MoHfCN (R3m)

This crystal was derived from TiHfCN (R3m; itself made from TiN by substitution) by replacing Ti by Mo.

Method
Structure relaxed by PBEsol in the program VASP. Relaxed separately: the machine-learned potential SevenNet-l3i5.

Computing times, on virtual CPUs of a shared server
Method | k-points | One run
PBEsol (VASP) | 13×13×13 | 3.2 min on 1 CPU
MS2 (VASP) | 13×13×13 | 10 min on 1 CPU
SevenNet-l3i5 | n/a | under 1 s on 1 CPU
One run is the wall time to compute the 4-atom cell from scratch, at fixed geometry with those k-points, plus any analysis of its bands, orbitals and charges, which differs between methods.

A machine-learned potential finds that this structure, once disturbed, distorts and gains at least 31 meV per atom. The density of states is a broadened average over interpolated bands, and can be 20% or more from the value at the Fermi level itself. The formation energy's elemental references include diamond-cubic C. The Fermi velocity is from interpolated bands, which at times puts it 10 to 20% too low.

Structure
The crystal is trigonal (R3m). Its primitive cell in POSCAR format:
MoHfCN
1.0
-3.1348 0 0
1.5674 2.7148 0
1.5674 -0.905 -5.1086
C N Mo Hf
1 1 1 1
Direct
0.5061 0.253 0.7591
0.5017 0.7508 0.2525
0.9895 0.9948 0.9843
0.0027 0.5014 0.5041

Properties
Formation energy (eV/atom): PBEsol gives −0.890, SevenNet-l3i5 gives −0.759
Volume per atom (Å³): PBEsol gives 10.87, SevenNet-l3i5 gives 11.23
Bulk modulus (GPa): SevenNet-l3i5 gives 331
Density of states at E_F (states/eV per atom): PBEsol gives 0.37
Mean Fermi velocity (10⁵ m/s): PBEsol gives 5.4

It has no band gap in PBEsol, and the states at the Fermi level are mainly Mo d.

Stability
At 0 K, SevenNet-l3i5 finds no imaginary vibration in a supercell of 32 atoms.